Hexagonal K6NiO4 from first principles

The starting structure is that of Na6MnO4 (P63mc), with Mn replaced by Ni, and Na replaced by K.

Method
VASP relaxed the atoms and the lattice in PBE+U, with PBE PAW potentials (O, K_sv, Ni_pv), a 520 eV cutoff, Gaussian smearing of 0.05 eV, U = 6.2 eV on Ni d and 3×3×4 k-points along the computed cell's own vectors. r2SCAN was run once at that geometry, with no U, from the same starting spins. The spins are collinear and spin–orbit coupling is left out, so no moment has an orbital part. An atom's moment is the part within a sphere round it, so the atoms' moments needn't add up to the cell's. In a test, such moments on V to Ni lay typically 0.2 to 0.4 μB from measured ordered moments. In a test, a search of spin orders like the one below ended with antiparallel spins for three in four known antiferromagnets, and with parallel ones for seven in eight ferromagnets.

Computing times, on virtual CPUs of a shared Intel Xeon server
Method | k-points | Work | Runs | Total CPU time
PBE+U (VASP) | 3×3×4 | 1 cell of 22 atoms, relaxed | 3 | 95 min
r2SCAN (VASP) | 3×3×4 | 1 cell of 22 atoms, fixed geometry | 1 | 59 min
A total includes any relaxation, mostly from another method's geometry, and further runs for band edges, spin states, other properties or references, whose cells and meshes can differ.

The PBE+U formation energy is against the pure elements, each relaxed by the same method but with no U on Ni. It includes the fitted corrections of Wang et al. (2021) that the Materials Project uses: −0.687 eV for each O and −2.541 eV for each Ni. In a test on known compounds, such values lay typically 0.05 eV per atom from measured enthalpies, and over 0.18 in one case of ten. It doesn't show whether the crystal is stable against other compounds.

Results
Property | Method and value
Net spin moment of the 22-atom cell | PBE+U gives 4.00 μB, r2SCAN gives 4.00 μB
Formation energy | PBE+U gives −1.268 eV/atom
Volume | PBE+U gives 19.26 Å³ per atom

In PBE+U the state given has parallel spins, and a gap at the computed k-points. Its spins started with sizes of 3 μB on Ni. The crystal was first relaxed from a start with parallel spins, and one other pattern of signs was then tried at that geometry. The first state is the one given. The other had antiparallel spins that cancel, and lay within 1 meV per atom of Ni of it, above or below. So small a difference leaves the true order open. The relaxation kept the symmetry of the atoms and their starting spins. Any distortions of under 0.02 Å were then averaged out.

Structure
The crystal is hexagonal (P63mc). Its 22-atom cell in extended XYZ format, in Å:
22
Lattice="8.5747 0 0 -4.2873 7.4259 0 0 0 6.6552" pbc="T T T"
O 4.287 2.475 6.269
O 0 4.951 2.941
O -1.697 5.931 5.692
O 2.59 1.495 2.364
O 4.287 4.435 2.364
O 0 2.991 5.692
O 1.697 5.931 5.692
O 5.985 1.495 2.364
K 4.287 0.552 4.252
K 1.666 3.989 0.924
K 5.953 3.437 4.252
K 2.622 3.437 4.252
K -1.666 3.989 0.924
K 0 6.874 0.924
K -2.419 6.347 3.152
K 1.869 1.079 6.48
K 4.287 5.268 6.48
K 6.706 1.079 6.48
K 2.419 6.347 3.152
K 0 2.158 3.152
Ni 4.287 2.475 1.651
Ni 0 4.951 4.978

Spin moments in μB, in the same order of atoms:
PBE+U: 0.04 0.04 0.03 0.03 0.03 0.03 0.03 0.03 0.00 0.00 0.00 0.00 0.00 0.00 0.00 0.00 0.00 0.00 0.00 0.00 1.77 1.77
r2SCAN: 0.07 0.07 0.07 0.07 0.07 0.07 0.07 0.07 0.00 0.00 0.00 0.00 0.00 0.00 0.00 0.00 0.00 0.00 0.00 0.00 1.61 1.61